Tetragonal GeZrSi2O8 from first principles

GeZrSi2O8 was modelled from HfZrSi2O8 (I-4m2; itself made from HfSiO4 by substitution) by replacing Hf by Ge.

How was it computed?
VASP relaxed the cell in PBEsol, with PBE PAW potentials (O, Si, Ge_d, Zr_sv), a 520 eV cutoff, Gaussian smearing of 0.1 eV. That geometry also served for the hybrid PBE0@PBE (GPAW). A copy was also relaxed with the machine-learned potential MACE-MPA-0.

Computing times, on virtual CPUs of a shared server
Method | k-points | One run
PBEsol (VASP) | 8×8×8 | not given
PBE0@PBE (GPAW) | 4×4×4 | 4.1 min on 8 CPUs
MACE-MPA-0 | n/a | under 1 s on 1 CPU
One run is the wall time to compute the 12-atom cell from scratch, at fixed geometry with those k-points, plus any analysis of its bands, orbitals and charges, which differs between methods.

A machine-learned potential finds that this structure, once disturbed, distorts and gains at least 7 meV per atom.

Where are the atoms?
Tetragonal, I-4m2 (No. 119), with a = 6.394 Å, c = 6.000 Å
O 8i (0, 0.194, 0.318), 8i (0.316, 0, 0.064)
Si 2d (1/2, 0, 1/4), 2b (0, 0, 1/2)
Zr 2a (0, 0, 0)
Ge 2c (0, 1/2, 1/4)

Zr has 8 O at 2.06 to 2.27 Å; Si has 4 O at 1.62 to 1.65 Å; Ge has 8 O at 2.00 to 2.22 Å.

What does the calculation predict?
Property | Method and value
Band gap (eV) | PBEsol gives 1.55, PBE0@PBE gives 3.96
Formation energy (eV/atom) | PBEsol gives −2.573, MACE-MPA-0 gives −2.586
Volume per atom (Å³) | PBEsol gives 10.22, MACE-MPA-0 gives 10.47
Harmonic-mean electron mass (m_e) | PBEsol gives 0.382
Harmonic-mean hole mass (m_e) | PBEsol gives 1.99

In PBEsol the gap is direct; the valence edge is mainly O p; the conduction edge is mainly Ge s and O p.

What is known of its stability?
At 0 K, MACE-MPA-0 finds it unstable, with imaginary vibration at the zone centre (down to 125i cm⁻¹).